Relaxed structures: ScMnPb

In ScMnPb, a fraction x of the Pb atoms was replaced by Si. Every composition used one cell of 12 atoms with 4 of these sites, and the atoms and the lattice relaxed.

ScMnPb (P4/nmm), spin-polarized, relaxed in r2SCAN:
{"group": "P4/nmm", "origin": 2, "cell": {"a": 4.203, "c": 7.445}, "sites": [["Mn", "2a", 0.25, 0.75, 0], ["Pb", "2c", 0.25, 0.25, 0.2709], ["Sc", "2c", 0.25, 0.25, 0.6764]]}

ScMnPb (P4/nmm), spin-polarized, relaxed in r2SCAN+rVV10:
{"group": "P4/nmm", "origin": 2, "cell": {"a": 4.184, "c": 7.408}, "sites": [["Mn", "2a", 0.25, 0.75, 0], ["Pb", "2c", 0.25, 0.25, 0.7293], ["Sc", "2c", 0.25, 0.25, 0.3242]]}

ScMnPb (P4/nmm), spin-polarized, relaxed in HSE06:
{"group": "P4/nmm", "origin": 2, "cell": {"a": 4.22, "c": 7.535}, "sites": [["Mn", "2a", 0.25, 0.75, 0], ["Pb", "2c", 0.25, 0.25, 0.2727], ["Sc", "2c", 0.25, 0.25, 0.673]]}

ScMnPb (P4/nmm), spin-polarized, relaxed in HISS:
{"group": "P4/nmm", "origin": 2, "cell": {"a": 4.223, "c": 7.571}, "sites": [["Mn", "2a", 0.25, 0.75, 0], ["Pb", "2c", 0.25, 0.25, 0.2739], ["Sc", "2c", 0.25, 0.25, 0.6721]]}

Sc4Mn4Pb3Si (I4mm), spin-polarized, relaxed in PBEsol:
{"group": "I4mm", "cell": {"a": 5.677, "c": 13.903}, "sites": [["Mn", "8c", 0.2381, 0.2381, 0.244], ["Pb", "2a", 0, 0, 0.62], ["Pb", "4b", 0, 0.5, 0.3772], ["Sc", "2a", 0, 0, 0.4047], ["Sc", "2a", 0, 0, 0.9214], ["Sc", "4b", 0, 0.5, 0.0951], ["Si", "2a", 0, 0, 0.1335]]}

Sc4Mn4Pb3Si (I4mm), spin-polarized, relaxed in r2SCAN+rVV10:
{"group": "I4mm", "cell": {"a": 5.812, "c": 14.556}, "sites": [["Mn", "8c", 0.2422, 0.2422, 0.2454], ["Pb", "2a", 0, 0, 0.6152], ["Pb", "4b", 0, 0.5, 0.3832], ["Sc", "2a", 0, 0, 0.4122], ["Sc", "2a", 0, 0, 0.9258], ["Sc", "4b", 0, 0.5, 0.0872], ["Si", "2a", 0, 0, 0.1245]]}

Sc4Mn4Pb3Si (I4mm), spin-polarized, relaxed in HSE06:
{"group": "I4mm", "cell": {"a": 5.863, "c": 14.802}, "sites": [["Mn", "8c", 0.2434, 0.2434, 0.2459], ["Pb", "2a", 0, 0, 0.6141], ["Pb", "4b", 0, 0.5, 0.3847], ["Sc", "2a", 0, 0, 0.4137], ["Sc", "2a", 0, 0, 0.9266], ["Sc", "4b", 0, 0.5, 0.0855], ["Si", "2a", 0, 0, 0.1217]]}

Sc2Mn2PbSi (Imma), spin-polarized, relaxed in PBEsol:
{"group": "Imma", "cell": {"a": 5.54, "b": 5.584, "c": 13.672}, "sites": [["Mn", "8g", 0.25, 0.0159, 0.75], ["Pb", "4e", 0, 0.25, 0.1215], ["Sc", "4e", 0, 0.25, 0.417], ["Sc", "4e", 0, 0.25, 0.905], ["Si", "4e", 0, 0.25, 0.6374]]}

Sc2Mn2PbSi (Imma), spin-polarized, relaxed in r2SCAN+rVV10:
{"group": "Imma", "cell": {"a": 5.688, "b": 5.726, "c": 14.271}, "sites": [["Mn", "8g", 0.25, 0.0131, 0.25], ["Pb", "4e", 0, 0.25, 0.6165], ["Sc", "4e", 0, 0.25, 0.4122], ["Sc", "4e", 0, 0.25, 0.923], ["Si", "4e", 0, 0.25, 0.1258]]}

Sc2Mn2PbSi (Imma), spin-polarized, relaxed in HSE06:
{"group": "Imma", "cell": {"a": 5.741, "b": 5.774, "c": 14.521}, "sites": [["Mn", "8g", 0.25, 0.0116, 0.75], ["Pb", "4e", 0, 0.25, 0.1152], ["Sc", "4e", 0, 0.25, 0.4244], ["Sc", "4e", 0, 0.25, 0.9139], ["Si", "4e", 0, 0.25, 0.6221]]}

Sc2Mn2PbSi (Imma), spin-polarized, relaxed in HISS:
{"group": "Imma", "cell": {"a": 5.746, "b": 5.778, "c": 14.586}, "sites": [["Mn", "8g", 0.25, 0.011, 0.75], ["Pb", "4e", 0, 0.25, 0.1148], ["Sc", "4e", 0, 0.25, 0.4246], ["Sc", "4e", 0, 0.25, 0.9146], ["Si", "4e", 0, 0.25, 0.6209]]}

Sc4Mn4PbSi3 (I4mm), spin-polarized, relaxed in PBEsol:
{"group": "I4mm", "cell": {"a": 5.425, "c": 13.504}, "sites": [["Mn", "8c", 0.2438, 0.2438, 0.2445], ["Pb", "2a", 0, 0, 0.8756], ["Sc", "2a", 0, 0, 0.0927], ["Sc", "2a", 0, 0, 0.5846], ["Sc", "4b", 0, 0.5, 0.4191], ["Si", "2a", 0, 0, 0.3599], ["Si", "4b", 0, 0.5, 0.1355]]}

Sc4Mn4PbSi3 (I4mm), spin-polarized, relaxed in r2SCAN+rVV10:
{"group": "I4mm", "cell": {"a": 5.579, "c": 14.0}, "sites": [["Mn", "8c", 0.2444, 0.2444, 0.2454], ["Pb", "2a", 0, 0, 0.8816], ["Sc", "2a", 0, 0, 0.0874], ["Sc", "2a", 0, 0, 0.5788], ["Sc", "4b", 0, 0.5, 0.423], ["Si", "2a", 0, 0, 0.3725], ["Si", "4b", 0, 0.5, 0.1261]]}

Sc4Mn4PbSi3 (I4mm), spin-polarized, relaxed in HSE06:
{"group": "I4mm", "cell": {"a": 5.635, "c": 14.264}, "sites": [["Mn", "8c", 0.2449, 0.2449, 0.2461], ["Pb", "2a", 0, 0, 0.8836], ["Sc", "2a", 0, 0, 0.0856], ["Sc", "2a", 0, 0, 0.5769], ["Sc", "4b", 0, 0.5, 0.424], ["Si", "2a", 0, 0, 0.3775], ["Si", "4b", 0, 0.5, 0.1221]]}

ScMnSi (P4/nmm), spin-polarized, relaxed in r2SCAN:
{"group": "P4/nmm", "origin": 2, "cell": {"a": 3.786, "c": 6.747}, "sites": [["Mn", "2a", 0.25, 0.75, 0], ["Sc", "2c", 0.25, 0.25, 0.3368], ["Si", "2c", 0.25, 0.25, 0.7691]]}

ScMnSi (P4/nmm), spin-polarized, relaxed in r2SCAN+rVV10:
{"group": "P4/nmm", "origin": 2, "cell": {"a": 3.775, "c": 6.734}, "sites": [["Mn", "2a", 0.25, 0.75, 0], ["Sc", "2c", 0.25, 0.25, 0.6629], ["Si", "2c", 0.25, 0.25, 0.2311]]}

ScMnSi (P4/nmm), spin-polarized, relaxed in HSE06 (doubtful):
{"group": "P4/nmm", "origin": 2, "cell": {"a": 3.899, "c": 6.99}, "sites": [["Mn", "2a", 0.25, 0.75, 0], ["Sc", "2c", 0.25, 0.25, 0.6555], ["Si", "2c", 0.25, 0.25, 0.255]]}

ScMnSi (P4/nmm), spin-polarized, relaxed in HISS (doubtful):
{"group": "P4/nmm", "origin": 2, "cell": {"a": 3.904, "c": 7.021}, "sites": [["Mn", "2a", 0.25, 0.75, 0], ["Sc", "2c", 0.25, 0.25, 0.6548], ["Si", "2c", 0.25, 0.25, 0.2569]]}
